Relaxed structures: Cd4Hg2S3Se3

One point defect at a time was put into Cd4Hg2S3Se3: Se vacancy (next to 3 Cd and 1 Hg); Cd vacancy (site 4 of 4). The perfect cell has 24 atoms. Its lattice was held, and the atoms relaxed.

Cd4Hg2S3Se3 (P1), relaxed in r2SCAN (VASP):
24
Lattice="-0.0002 -4.2685 6.9553 0.0002 -4.2685 -6.9553 11.0755 2.1343 -0.0004" pbc="T T T"
S 4.94 -4.269 -4.341
S 8.602 -2.134 -4.343
Cd 9.766 -4.269 -3.535
Hg 6.149 -2.135 -3.527
Hg 2.533 -4.268 -3.421
Se 9.861 -4.268 -0.879
Se 9.861 0 -0.879
Se 6.124 -6.404 -0.847
S 2.477 -4.268 -0.844
Se 6.124 -2.135 -0.847
Cd 1.308 -6.402 -0.069
Cd 1.308 -2.134 -0.069
Cd 8.612 -6.403 0.06
Cd 4.854 -4.269 0.057
Cd 8.612 -2.134 0.06
Cd 4.854 -0.001 0.057
Se 1.227 -6.402 2.596
S 4.94 -4.269 2.615
Se 1.227 -2.134 2.596
S 8.601 -2.134 2.612
Cd 9.766 -4.269 3.421
Hg 6.149 -2.135 3.428
Hg 2.533 -4.268 3.534
S 2.477 -4.268 6.111

Cd4Hg2S3Se3 (P1), relaxed in PBEsol (VASP):
24
Lattice="-0.0001 -4.2323 6.8997 0.0001 -4.2323 -6.8997 10.9832 2.1161 -0.0002" pbc="T T T"
S 4.896 -4.233 -4.303
S 8.527 -2.118 -4.306
Cd 9.681 -4.234 -3.506
Hg 6.095 -2.116 -3.506
Hg 2.51 -4.232 -3.394
Se 9.782 -4.232 -0.871
Se 9.782 0.001 -0.871
Se 6.075 -6.348 -0.844
S 2.459 -4.231 -0.84
Se 6.075 -2.116 -0.844
Cd 1.303 -6.347 -0.068
Cd 1.303 -2.115 -0.068
Cd 8.542 -6.347 0.063
Cd 4.815 -4.232 0.06
Cd 8.542 -2.115 0.063
Cd 4.815 0 0.06
Se 1.214 -6.348 2.575
S 4.896 -4.233 2.596
Se 1.214 -2.116 2.575
S 8.526 -2.118 2.594
Cd 9.681 -4.234 3.394
Hg 6.095 -2.116 3.394
Hg 2.509 -4.232 3.506
S 2.459 -4.231 6.06

Cd4Hg2S3Se3 (P1), relaxed in LDA (CP2K):
24
Lattice="0.0002 -4.1962 6.8581 -0.0002 -4.1962 -6.8581 10.8781 2.0981 0.0003" pbc="T T T"
S 4.85 -4.196 -4.275
S 8.444 -2.098 -4.283
Cd 9.6 -4.196 -3.481
Hg 6.039 -2.098 -3.487
Hg 2.49 -4.196 -3.364
Se 6.012 -6.295 -0.851
Se 9.682 -4.196 -0.868
Se 6.012 -2.099 -0.851
Se 9.682 0 -0.868
S 2.432 -4.196 -0.838
Cd 1.279 -6.295 -0.055
Cd 1.279 -2.098 -0.055
Cd 8.453 -6.294 0.058
Cd 4.774 -4.197 0.059
Cd 8.453 -2.098 0.058
Cd 4.774 -0.001 0.059
Se 1.213 -6.294 2.563
S 4.851 -4.196 2.583
Se 1.213 -2.098 2.563
S 8.444 -2.098 2.575
Cd 9.6 -4.196 3.377
Hg 6.039 -2.098 3.371
Hg 2.49 -4.196 3.494
S 2.432 -4.196 6.02

A neutral Se vacancy (next to 3 Cd and 1 Hg) in Cd4Hg2S3Se3 (P1), 24-atom cell, relaxed in r2SCAN (VASP):
23
Lattice="-0.0002 -4.2685 6.9553 0.0002 -4.2685 -6.9553 11.0755 2.1343 -0.0004" pbc="T T T"
S 5.056 -4.071 -4.346
S 8.422 -2.133 -4.225
Cd 9.668 -4.239 -3.65
Hg 2.602 -4.259 -3.632
Hg 6.25 -2.146 -1.605
Se 6.215 -6.4 -1.129
Se 9.846 -4.366 -0.955
S 2.507 -4.258 -0.958
Se 9.874 0.103 -0.947
Cd 1.318 -6.431 -0.182
Cd 1.345 -2.114 -0.114
Cd 4.776 -4.585 0.081
Cd 9.065 -2.127 0.106
Cd 4.793 0.338 0.115
Cd 8.524 -6.406 0.236
Se 1.188 -6.4 2.502
S 8.508 -2.133 2.524
S 5.072 -4.463 2.578
Se 1.21 -2.143 2.555
Hg 5.688 -2.132 2.848
Hg 2.628 -4.286 3.3
Cd 9.673 -4.297 3.31
S 2.554 -4.287 5.984

A neutral Se vacancy (next to 3 Cd and 1 Hg) in Cd4Hg2S3Se3 (P1), 24-atom cell, relaxed in PBEsol (VASP):
23
Lattice="-0.0001 -4.2323 6.8997 0.0001 -4.2323 -6.8997 10.9832 2.1161 -0.0002" pbc="T T T"
S 5.018 -4.044 -4.309
S 8.311 -2.113 -4.172
Hg 2.597 -4.236 -3.604
Cd 9.589 -4.192 -3.622
Hg 6.264 -2.125 -1.679
Se 6.151 -6.344 -1.115
S 2.478 -4.219 -0.963
Se 9.759 -4.337 -0.947
Se 9.775 0.107 -0.945
Cd 1.305 -6.364 -0.163
Cd 1.32 -2.103 -0.115
Cd 4.721 -4.531 0.096
Cd 8.908 -2.111 0.058
Cd 4.74 0.312 0.116
Cd 8.442 -6.352 0.243
Se 1.185 -6.345 2.494
Se 1.188 -2.122 2.532
S 8.45 -2.117 2.495
S 5.024 -4.423 2.57
Hg 5.77 -2.118 2.892
Cd 9.606 -4.272 3.275
Hg 2.612 -4.233 3.291
S 2.512 -4.248 5.933

A neutral Cd vacancy (site 4 of 4) in Cd4Hg2S3Se3 (P1), 24-atom cell, relaxed in r2SCAN (VASP):
23
Lattice="-0.0002 -4.2685 6.9553 0.0002 -4.2685 -6.9553 11.0755 2.1343 -0.0004" pbc="T T T"
S 8.596 -2.132 -4.375
S 4.96 -4.27 -4.347
Cd 9.699 -4.303 -3.478
Hg 2.567 -4.271 -3.433
Hg 6.17 -2.142 -3.379
Se 6.109 -6.399 -0.855
S 2.482 -4.261 -0.842
Se 9.767 -4.142 -0.835
Se 6.331 -2.128 -0.771
Se 9.739 -0.134 -0.839
Cd 1.225 -6.407 -0.111
Cd 1.193 -2.142 -0.118
Cd 8.663 -6.401 0.005
Cd 4.898 -4.191 0.037
Cd 4.883 -0.073 0.019
S 8.634 -2.131 2.524
Se 1.211 -6.41 2.596
S 4.956 -4.266 2.619
Se 1.206 -2.123 2.592
Hg 6.298 -2.137 3.404
Hg 2.545 -4.262 3.496
Cd 9.699 -4.227 3.473
S 2.46 -4.284 6.099

A neutral Cd vacancy (site 4 of 4) in Cd4Hg2S3Se3 (P1), 24-atom cell, relaxed in PBEsol (VASP):
23
Lattice="-0.0001 -4.2323 6.8997 0.0001 -4.2323 -6.8997 10.9832 2.1161 -0.0002" pbc="T T T"
S 4.92 -4.233 -4.311
S 8.532 -2.112 -4.337
Cd 9.616 -4.275 -3.44
Hg 2.541 -4.234 -3.406
Hg 6.124 -2.121 -3.369
Se 6.068 -6.348 -0.845
S 2.464 -4.224 -0.838
Se 9.667 -4.075 -0.816
Se 6.315 -2.111 -0.766
Se 9.634 -0.168 -0.816
Cd 1.208 -6.352 -0.116
Cd 1.172 -2.125 -0.123
Cd 8.61 -6.346 0.003
Cd 4.863 -4.147 0.033
Cd 4.845 -0.085 0.017
S 8.559 -2.112 2.484
Se 1.195 -6.355 2.574
S 4.917 -4.229 2.598
Se 1.192 -2.107 2.569
Hg 6.237 -2.116 3.38
Hg 2.523 -4.228 3.469
Cd 9.615 -4.179 3.461
S 2.438 -4.249 6.047

A neutral Cd vacancy (site 4 of 4) in Cd4Hg2S3Se3 (P1), 24-atom cell, relaxed in LDA (CP2K):
23
Lattice="0.0002 -4.1962 6.8581 -0.0002 -4.1962 -6.8581 10.8781 2.0981 0.0003" pbc="T T T"
S 4.875 -4.193 -4.283
S 8.451 -2.099 -4.314
Hg 2.516 -4.197 -3.377
Cd 9.528 -4.247 -3.403
Hg 6.072 -2.103 -3.344
Se 6.012 -6.292 -0.858
S 2.44 -4.186 -0.836
Se 9.548 -4.012 -0.799
Se 6.29 -2.091 -0.756
Se 9.514 -0.193 -0.805
Cd 1.177 -6.295 -0.105
Cd 1.139 -2.11 -0.111
Cd 8.531 -6.293 -0.005
Cd 4.832 -4.107 0.029
Cd 4.809 -0.086 0.01
S 8.479 -2.095 2.433
Se 1.187 -6.299 2.561
S 4.876 -4.196 2.586
Se 1.184 -2.089 2.555
Hg 6.18 -2.095 3.349
Cd 9.526 -4.142 3.449
Hg 2.502 -4.19 3.458
S 2.408 -4.214 6.008
